Relaxed structures: WMoS2Se2

Biaxial strain was applied to WMoS2Se2 in the (0001) plane. Positive strain is tensile. The atoms and the rest of the lattice relaxed, so that the only stress is the imposed one.

WMoS2Se2 (P3m1), relaxed in PBE+D3(BJ):
{"group": "P3m1", "cell": {"a": 3.214, "c": 24.869}, "sites": [["Mo", "1a", 0, 0, 0.1214], ["Mo", "1a", 0, 0, 0.6212], ["S", "1a", 0, 0, 0.3096], ["S", "1a", 0, 0, 0.943], ["S", "1c", "2/3", "1/3", 0.0599], ["S", "1c", "2/3", "1/3", 0.5597], ["Se", "1a", 0, 0, 0.4407], ["Se", "1a", 0, 0, 0.8119], ["Se", "1c", "2/3", "1/3", 0.1901], ["Se", "1c", "2/3", "1/3", 0.6899], ["W", "1c", "2/3", "1/3", 0.3716], ["W", "1c", "2/3", "1/3", 0.881]]}

WMoS2Se2 (P3m1), relaxed in r2SCAN+rVV10:
{"group": "P3m1", "cell": {"a": 3.236, "c": 25.583}, "sites": [["Mo", "1a", 0, 0, 0.1215], ["Mo", "1a", 0, 0, 0.6213], ["S", "1a", 0, 0, 0.3118], ["S", "1a", 0, 0, 0.941], ["S", "1c", "2/3", "1/3", 0.0619], ["S", "1c", "2/3", "1/3", 0.5618], ["Se", "1a", 0, 0, 0.438], ["Se", "1a", 0, 0, 0.8148], ["Se", "1c", "2/3", "1/3", 0.1876], ["Se", "1c", "2/3", "1/3", 0.6875], ["W", "1c", "2/3", "1/3", 0.3716], ["W", "1c", "2/3", "1/3", 0.8812]]}

WMoS2Se2 (P3m1), -2% biaxial strain in the (0001) plane, relaxed in PBE+D3(BJ):
{"group": "P3m1", "cell": {"a": 3.149, "c": 25.052}, "sites": [["Mo", "1a", 0, 0, 0.1214], ["Mo", "1a", 0, 0, 0.6212], ["S", "1a", 0, 0, 0.3091], ["S", "1a", 0, 0, 0.9436], ["S", "1c", "2/3", "1/3", 0.0594], ["S", "1c", "2/3", "1/3", 0.5592], ["Se", "1a", 0, 0, 0.4412], ["Se", "1a", 0, 0, 0.8115], ["Se", "1c", "2/3", "1/3", 0.1905], ["Se", "1c", "2/3", "1/3", 0.6903], ["W", "1c", "2/3", "1/3", 0.3716], ["W", "1c", "2/3", "1/3", 0.881]]}

WMoS2Se2 (P3m1), -2% biaxial strain in the (0001) plane, relaxed in r2SCAN+rVV10:
{"group": "P3m1", "cell": {"a": 3.171, "c": 25.808}, "sites": [["Mo", "1a", 0, 0, 0.1215], ["Mo", "1a", 0, 0, 0.6213], ["S", "1a", 0, 0, 0.3114], ["S", "1a", 0, 0, 0.9414], ["S", "1c", "2/3", "1/3", 0.0617], ["S", "1c", "2/3", "1/3", 0.5614], ["Se", "1a", 0, 0, 0.4383], ["Se", "1a", 0, 0, 0.8145], ["Se", "1c", "2/3", "1/3", 0.188], ["Se", "1c", "2/3", "1/3", 0.6878], ["W", "1c", "2/3", "1/3", 0.3715], ["W", "1c", "2/3", "1/3", 0.8812]]}

WMoS2Se2 (P3m1), -1% biaxial strain in the (0001) plane, relaxed in PBE+D3(BJ):
{"group": "P3m1", "cell": {"a": 3.181, "c": 24.961}, "sites": [["Mo", "1a", 0, 0, 0.1214], ["Mo", "1a", 0, 0, 0.6212], ["S", "1a", 0, 0, 0.3093], ["S", "1a", 0, 0, 0.9433], ["S", "1c", "2/3", "1/3", 0.0596], ["S", "1c", "2/3", "1/3", 0.5594], ["Se", "1a", 0, 0, 0.441], ["Se", "1a", 0, 0, 0.8117], ["Se", "1c", "2/3", "1/3", 0.1903], ["Se", "1c", "2/3", "1/3", 0.6901], ["W", "1c", "2/3", "1/3", 0.3716], ["W", "1c", "2/3", "1/3", 0.881]]}

WMoS2Se2 (P3m1), -1% biaxial strain in the (0001) plane, relaxed in r2SCAN+rVV10:
{"group": "P3m1", "cell": {"a": 3.203, "c": 25.695}, "sites": [["Mo", "1a", 0, 0, 0.1214], ["Mo", "1a", 0, 0, 0.6213], ["S", "1a", 0, 0, 0.3116], ["S", "1a", 0, 0, 0.9412], ["S", "1c", "2/3", "1/3", 0.0618], ["S", "1c", "2/3", "1/3", 0.5616], ["Se", "1a", 0, 0, 0.4381], ["Se", "1a", 0, 0, 0.8147], ["Se", "1c", "2/3", "1/3", 0.1878], ["Se", "1c", "2/3", "1/3", 0.6877], ["W", "1c", "2/3", "1/3", 0.3716], ["W", "1c", "2/3", "1/3", 0.8812]]}

WMoS2Se2 (P3m1), +1% biaxial strain in the (0001) plane, relaxed in PBE+D3(BJ):
{"group": "P3m1", "cell": {"a": 3.246, "c": 24.782}, "sites": [["Mo", "1a", 0, 0, 0.1214], ["Mo", "1a", 0, 0, 0.6212], ["S", "1a", 0, 0, 0.3098], ["S", "1a", 0, 0, 0.9428], ["S", "1c", "2/3", "1/3", 0.0601], ["S", "1c", "2/3", "1/3", 0.5599], ["Se", "1a", 0, 0, 0.4405], ["Se", "1a", 0, 0, 0.8121], ["Se", "1c", "2/3", "1/3", 0.1899], ["Se", "1c", "2/3", "1/3", 0.6897], ["W", "1c", "2/3", "1/3", 0.3716], ["W", "1c", "2/3", "1/3", 0.881]]}

WMoS2Se2 (P3m1), +1% biaxial strain in the (0001) plane, relaxed in r2SCAN+rVV10:
{"group": "P3m1", "cell": {"a": 3.268, "c": 25.471}, "sites": [["Mo", "1a", 0, 0, 0.1215], ["Mo", "1a", 0, 0, 0.6213], ["S", "1a", 0, 0, 0.312], ["S", "1a", 0, 0, 0.9408], ["S", "1c", "2/3", "1/3", 0.0621], ["S", "1c", "2/3", "1/3", 0.5619], ["Se", "1a", 0, 0, 0.4378], ["Se", "1a", 0, 0, 0.815], ["Se", "1c", "2/3", "1/3", 0.1875], ["Se", "1c", "2/3", "1/3", 0.6874], ["W", "1c", "2/3", "1/3", 0.3716], ["W", "1c", "2/3", "1/3", 0.8812]]}

WMoS2Se2 (P3m1), +2% biaxial strain in the (0001) plane, relaxed in PBE+D3(BJ):
{"group": "P3m1", "cell": {"a": 3.278, "c": 24.696}, "sites": [["Mo", "1a", 0, 0, 0.1214], ["Mo", "1a", 0, 0, 0.6213], ["S", "1a", 0, 0, 0.3101], ["S", "1a", 0, 0, 0.9425], ["S", "1c", "2/3", "1/3", 0.0603], ["S", "1c", "2/3", "1/3", 0.5602], ["Se", "1a", 0, 0, 0.4403], ["Se", "1a", 0, 0, 0.8123], ["Se", "1c", "2/3", "1/3", 0.1897], ["Se", "1c", "2/3", "1/3", 0.6896], ["W", "1c", "2/3", "1/3", 0.3716], ["W", "1c", "2/3", "1/3", 0.8809]]}

WMoS2Se2 (P3m1), +2% biaxial strain in the (0001) plane, relaxed in r2SCAN+rVV10:
{"group": "P3m1", "cell": {"a": 3.3, "c": 25.364}, "sites": [["Mo", "1a", 0, 0, 0.1215], ["Mo", "1a", 0, 0, 0.6214], ["S", "1a", 0, 0, 0.3121], ["S", "1a", 0, 0, 0.9406], ["S", "1c", "2/3", "1/3", 0.0622], ["S", "1c", "2/3", "1/3", 0.5621], ["Se", "1a", 0, 0, 0.4376], ["Se", "1a", 0, 0, 0.8151], ["Se", "1c", "2/3", "1/3", 0.1874], ["Se", "1c", "2/3", "1/3", 0.6872], ["W", "1c", "2/3", "1/3", 0.3716], ["W", "1c", "2/3", "1/3", 0.8812]]}

WMoS2Se2 (P3m1), +2% biaxial strain in the (0001) plane, other dimensions held, relaxed in PBE+D3(BJ):
{"group": "P3m1", "cell": {"a": 3.278, "c": 24.869}, "sites": [["Mo", "1a", 0, 0, 0.1214], ["Mo", "1a", 0, 0, 0.6213], ["S", "1a", 0, 0, 0.3105], ["S", "1a", 0, 0, 0.942], ["S", "1c", "2/3", "1/3", 0.0607], ["S", "1c", "2/3", "1/3", 0.5605], ["Se", "1a", 0, 0, 0.4399], ["Se", "1a", 0, 0, 0.8127], ["Se", "1c", "2/3", "1/3", 0.1893], ["Se", "1c", "2/3", "1/3", 0.6891], ["W", "1c", "2/3", "1/3", 0.3716], ["W", "1c", "2/3", "1/3", 0.8809]]}

WMoS2Se2 (P3m1), +2% biaxial strain in the (0001) plane, other dimensions held, relaxed in r2SCAN+rVV10:
{"group": "P3m1", "cell": {"a": 3.3, "c": 25.585}, "sites": [["Mo", "1a", 0, 0, 0.1215], ["Mo", "1a", 0, 0, 0.6213], ["S", "1a", 0, 0, 0.3126], ["S", "1a", 0, 0, 0.9402], ["S", "1c", "2/3", "1/3", 0.0627], ["S", "1c", "2/3", "1/3", 0.5626], ["Se", "1a", 0, 0, 0.4371], ["Se", "1a", 0, 0, 0.8157], ["Se", "1c", "2/3", "1/3", 0.1868], ["Se", "1c", "2/3", "1/3", 0.6867], ["W", "1c", "2/3", "1/3", 0.3716], ["W", "1c", "2/3", "1/3", 0.8812]]}
